Computed properties of NbVW2S4Se4 (P-6m2)

NbVW2S4Se4 was derived from NbWS2Se2 (P-6m2; itself made from WS2 by substitution) by replacing 50% of the Nb by Ta in an ordered pattern, then replacing Ta by V.

The geometry is from PBE+D3(BJ) (VASP, 500 eV cutoff) under symmetry constraints. Values from LDA (our DFT code) follow a separate relaxation.

Computing times, on virtual CPUs of a shared Intel Xeon (Granite Rapids) server
Method | k-points | One run
PBE+D3(BJ) (VASP) | 11×11×1 | not given
LDA (our DFT code) | 11×11×1 | 3 min on 1 CPU
One run is the wall time to compute the 12-atom cell from scratch, at fixed geometry with those k-points, plus any analysis of its bands, orbitals and charges, which differs between methods.

The density of states is a broadened average over interpolated bands, and can be 20% or more from the value at the Fermi level itself. The formation energy's elemental references include the S8 molecule. The spins were started parallel, and another order may lie lower.

The crystal is hexagonal (P-6m2). Its primitive cell in POSCAR format:
NbVW2S4Se4
1.0
-1.6274 2.8188 0
-1.6274 -2.8188 0
0 0 24.3993
S Se V Nb W
4 4 1 1 2
Direct
0.3333 0.6667 0.4352
0.3333 0.6667 0.9406
0.3333 0.6667 0.0594
0.3333 0.6667 0.5648
0 0 0.1776
0 0 0.6834
0 0 0.3166
0 0 0.8224
0 0 0
0 0 0.5
0.3333 0.6667 0.247
0.3333 0.6667 0.753

Method | Formation energy (eV/atom) | Spin moment per atom (μB) | Volume per atom (Å³) | Density of states within 0.4 eV of E_F (states/eV per atom)
PBE+D3(BJ) | −0.812 | 0.06 | 18.65 | 0.40
LDA | n/a | 0.00 | n/a | 0.43

It has no band gap in PBE+D3(BJ), and the states at the Fermi level are mainly V d and Nb d. r2SCAN+rVV10 in our DFT code has no result, as its electronic state failed the program's own checks. The hybrid HSE06 in our DFT code has no result, as its electronic state failed the program's own checks.